Relaxed structures: PdTe

The crystal structure of PdTe was changed from P63/mmc to wurtzite, rocksalt or zinc blende. The composition was held, and the atoms and the lattice relaxed within each structure's symmetry.

PdTe (P63/mmc), relaxed in r2SCAN-L (VASP):
{"group": "P6_3/mmc", "cell": {"a": 4.197, "c": 5.8}, "sites": [["Pd", "2a", 0, 0, 0], ["Te", "2c", "1/3", "2/3", 0.25]]}

PdTe (P63/mmc), relaxed in MS2 (GPAW):
{"group": "P6_3/mmc", "cell": {"a": 4.144, "c": 5.626}, "sites": [["Pd", "2a", 0, 0, 0], ["Te", "2c", "1/3", "2/3", 0.25]]}

PdTe (P63mc), unstable to distortion according to a learned potential, relaxed in r2SCAN (VASP):
{"group": "P6_3mc", "cell": {"a": 3.968, "c": 7.714}, "sites": [["Pd", "2b", "1/3", "2/3", 0.0169], ["Te", "2b", "1/3", "2/3", 0.3591]]}

PdTe (P63mc), unstable to distortion according to a learned potential, relaxed in PBEsol (VASP):
{"group": "P6_3mc", "cell": {"a": 3.897, "c": 7.722}, "sites": [["Pd", "2b", "1/3", "2/3", 0.0189], ["Te", "2b", "1/3", "2/3", 0.3571]]}

PdTe (P63mc), unstable to distortion according to a learned potential, relaxed in LDA (GPAW):
{"group": "P6_3mc", "cell": {"a": 3.867, "c": 7.594}, "sites": [["Pd", "2b", "1/3", "2/3", 0.0184], ["Te", "2b", "1/3", "2/3", 0.3576]]}

PdTe (P63mc), unstable to distortion according to a learned potential, relaxed in r2SCAN-L (VASP):
{"group": "P6_3mc", "cell": {"a": 3.984, "c": 7.779}, "sites": [["Pd", "2b", "1/3", "2/3", 0.0175], ["Te", "2b", "1/3", "2/3", 0.3585]]}

PdTe (P63mc), unstable to distortion according to a learned potential, relaxed in MS2 (GPAW) (doubtful: it relaxed to a cell whose proportions differ from the given one's by over 8%):
{"group": "P6_3mc", "cell": {"a": 3.765, "c": 8.006}, "sites": [["Pd", "2b", "1/3", "2/3", 0.0242], ["Te", "2b", "1/3", "2/3", 0.3518]]}

PdTe (P63mc), unstable to distortion according to a learned potential, relaxed in HSEsol (VASP) (doubtful: it relaxed to a cell whose proportions differ from the given one's by over 8%):
{"group": "P6_3mc", "cell": {"a": 3.696, "c": 8.1}, "sites": [["Pd", "2b", "1/3", "2/3", 0.0256], ["Te", "2b", "1/3", "2/3", 0.3504]]}

PdTe (P63mc), unstable to distortion according to a learned potential, relaxed in HSE06 (VASP) (doubtful: it relaxed to a cell whose proportions differ from the given one's by over 8%):
{"group": "P6_3mc", "cell": {"a": 3.781, "c": 8.092}, "sites": [["Pd", "2b", "1/3", "2/3", 0.0231], ["Te", "2b", "1/3", "2/3", 0.3529]]}

PdTe (Fm-3m), relaxed in r2SCAN (VASP):
{"group": "Fm-3m", "cell": {"a": 5.569}, "sites": [["Pd", "4a", 0, 0, 0], ["Te", "4b", 0, 0, 0.5]]}

PdTe (Fm-3m), relaxed in PBEsol (VASP):
{"group": "Fm-3m", "cell": {"a": 5.506}, "sites": [["Pd", "4a", 0, 0, 0], ["Te", "4b", 0, 0, 0.5]]}

PdTe (Fm-3m), relaxed in LDA (GPAW):
{"group": "Fm-3m", "cell": {"a": 5.45}, "sites": [["Pd", "4a", 0, 0, 0], ["Te", "4b", 0, 0, 0.5]]}

PdTe (Fm-3m), relaxed in r2SCAN-L (VASP):
{"group": "Fm-3m", "cell": {"a": 5.599}, "sites": [["Pd", "4a", 0, 0, 0], ["Te", "4b", 0, 0, 0.5]]}

PdTe (Fm-3m), relaxed in MS2 (GPAW):
{"group": "Fm-3m", "cell": {"a": 5.497}, "sites": [["Pd", "4a", 0, 0, 0], ["Te", "4b", 0, 0, 0.5]]}

PdTe (Fm-3m), relaxed in HSEsol (VASP):
{"group": "Fm-3m", "cell": {"a": 5.484}, "sites": [["Pd", "4a", 0, 0, 0], ["Te", "4b", 0, 0, 0.5]]}

PdTe (Fm-3m), relaxed in HSE06 (VASP):
{"group": "Fm-3m", "cell": {"a": 5.539}, "sites": [["Pd", "4a", 0, 0, 0], ["Te", "4b", 0, 0, 0.5]]}

PdTe (F-43m), unstable to distortion according to a learned potential, relaxed in r2SCAN (VASP):
{"group": "F-43m", "cell": {"a": 5.995}, "sites": [["Pd", "4a", 0, 0, 0], ["Te", "4d", 0.25, 0.25, 0.75]]}

PdTe (F-43m), unstable to distortion according to a learned potential, relaxed in PBEsol (VASP):
{"group": "F-43m", "cell": {"a": 5.944}, "sites": [["Pd", "4a", 0, 0, 0], ["Te", "4d", 0.25, 0.25, 0.75]]}

PdTe (F-43m), unstable to distortion according to a learned potential, relaxed in LDA (GPAW):
{"group": "F-43m", "cell": {"a": 5.874}, "sites": [["Pd", "4a", 0, 0, 0], ["Te", "4d", 0.25, 0.25, 0.75]]}

PdTe (F-43m), unstable to distortion according to a learned potential, relaxed in r2SCAN-L (VASP):
{"group": "F-43m", "cell": {"a": 6.032}, "sites": [["Pd", "4a", 0, 0, 0], ["Te", "4d", 0.25, 0.25, 0.75]]}

PdTe (F-43m), unstable to distortion according to a learned potential, relaxed in MS2 (GPAW):
{"group": "F-43m", "cell": {"a": 5.935}, "sites": [["Pd", "4a", 0, 0, 0], ["Te", "4d", 0.25, 0.25, 0.75]]}

PdTe (F-43m), unstable to distortion according to a learned potential, relaxed in HSEsol (VASP):
{"group": "F-43m", "cell": {"a": 5.905}, "sites": [["Pd", "4a", 0, 0, 0], ["Te", "4d", 0.25, 0.25, 0.75]]}

PdTe (F-43m), unstable to distortion according to a learned potential, relaxed in HSE06 (VASP):
{"group": "F-43m", "cell": {"a": 5.966}, "sites": [["Pd", "4a", 0, 0, 0], ["Te", "4d", 0.25, 0.25, 0.75]]}
